Tetragonal In3Ga2Al2P7 from first principles

This crystal was built from In3Ga2Al2As7 (I-4m2; itself made from InAs by substitution) by replacing As by P.

The geometry is from r2SCAN (500 eV cutoff) under symmetry constraints. Single-point runs followed with the hybrid HSE06.

Computing times, on virtual CPUs of a shared AMD EPYC server
Method | k-points | One run
r2SCAN | 6×6×6 | 1.8 min on 1 CPU
HSE06 | 4×4×4 | 1.8 min on 4 CPUs
DD-PBE0+SOC | 4×4×4 | 4 min on 12 CPUs
One run is the wall time to compute the 14-atom cell from scratch, at fixed geometry with those k-points, plus any analysis of its bands, orbitals and charges, which differs between methods. One run of DD-PBE0+SOC leaves out the run for its permittivity.

The formation energy's elemental references include orthorhombic P. For the thermal conductivity, force constants were fitted to randomly displaced supercells, with k-meshes of their own, for the phonons' Boltzmann equation with three-phonon, four-phonon and isotope scattering. The crystal is perfect, ordered and at its 0 K volume, and conduction and scattering by electrons are left out. With r2SCAN or PBEsol, half of about 90 measured crystals came within a fifth and nine in ten within a factor of 2, not counting the softest and most anharmonic, for which no value is given. A random alloy can conduct several times less than an ordered one, and tens of times less if its masses differ widely. A learned potential lacks long-range dipole forces, and is typically 10 to 25% from DFT.

The crystal is tetragonal, I-4m2 (No. 119), with a = 3.990 Å, c = 39.705 Å. Its sites are Al 4f (0, 1/2, 0.1779); Ga 4f (1/2, 0, 0.1111); P 4e (0, 0, 0.4219), 2a (0, 0, 0), 4e (0, 0, 0.1446), 4e (0, 0, 0.2893); In 4f (0, 1/2, 0.0389), 2d (1/2, 0, 1/4).

At 0 K, r2SCAN finds no imaginary vibration at the zone centre.

Property | Method and value
Band gap (eV) | r2SCAN gives 1.65, HSE06 gives 2.07
Formation energy (eV/atom) | r2SCAN gives −0.501
Volume per atom (Å³) | r2SCAN gives 22.58
Mean lattice thermal conductivity at 300 K (W/(m K)) | r2SCAN gives 27.4

In r2SCAN the gap is nearly direct; the valence edge is mainly P p; the conduction edge is mainly Al p, Ga s and P s. PBEsol in a DFT program disagrees on the formation energy, giving −0.351 eV/atom.